Relaxed structures: BaAg2SnSe4

Films of BaAg2SnSe4 with (010) faces were cut to different thicknesses. Each has the bulk's composition, and bare surfaces. The in-plane lattice was held at the bulk's, and all atoms relaxed.

BaAg2SnSe4 (I222), relaxed in PBE (GPAW):
{"group": "I222", "cell": {"a": 7.146, "b": 7.712, "c": 8.571}, "sites": [["Ag", "4j", 0, 0.5, 0.1772], ["Ba", "2a", 0, 0, 0], ["Se", "8k", 0.2066, 0.1917, 0.3249], ["Sn", "2c", 0, 0, 0.5]]}

The (010) surface of BaAg2SnSe4 (I222), 3.9 Å film, relaxed in PBE (GPAW):
8
Lattice="8.5697 0 0 0 7.1461 0 0 0 15.9546" pbc="T T F"
Se 6.935 2.093 6.604
Se 1.634 5.053 6.604
Ag 1.499 0 7.977
Ag 7.071 0 7.977
Sn 0 3.573 7.977
Ba 4.285 3.573 7.977
Se 1.634 2.093 9.35
Se 6.935 5.053 9.35

The (010) surface of BaAg2SnSe4 (I222), 7.7 Å film, relaxed in PBE (GPAW):
16
Lattice="8.5697 0 0 0 7.1461 0 0 0 19.8103" pbc="T T F"
Se 6.817 2.241 6.399
Se 1.752 4.905 6.399
Sn 0 3.573 7.706
Ag 7.076 0.178 7.826
Ag 1.494 6.969 7.826
Ba 4.285 3.573 8.249
Se 1.441 1.963 9.184
Se 7.129 5.183 9.184
Se 5.726 1.61 10.627
Se 2.844 5.536 10.627
Ba 0 0 11.561
Ag 2.791 3.395 11.984
Ag 5.779 3.751 11.984
Sn 4.285 0 12.104
Se 2.533 1.332 13.411
Se 6.037 5.815 13.411

The (010) surface of BaAg2SnSe4 (I222), 11.6 Å film, relaxed in PBE (GPAW):
24
Lattice="8.5697 0 0 0 7.1461 0 0 0 23.666" pbc="T T F"
Se 6.855 2.232 6.394
Se 1.715 4.914 6.394
Sn 0 3.573 7.742
Ag 7.091 0.181 7.865
Ag 1.479 6.965 7.865
Ba 4.285 3.573 8.162
Se 1.436 1.973 9.23
Se 7.133 5.173 9.23
Se 5.818 1.483 10.391
Se 2.752 5.663 10.391
Ba 0 0 11.833
Sn 4.285 0 11.833
Ag 2.746 3.573 11.833
Ag 5.823 3.573 11.833
Se 2.752 1.483 13.275
Se 5.818 5.663 13.275
Se 7.133 1.973 14.436
Se 1.436 5.173 14.436
Ba 4.285 3.573 15.504
Ag 1.479 0.181 15.801
Ag 7.091 6.965 15.801
Sn 0 3.573 15.924
Se 1.715 2.232 17.272
Se 6.855 4.914 17.272
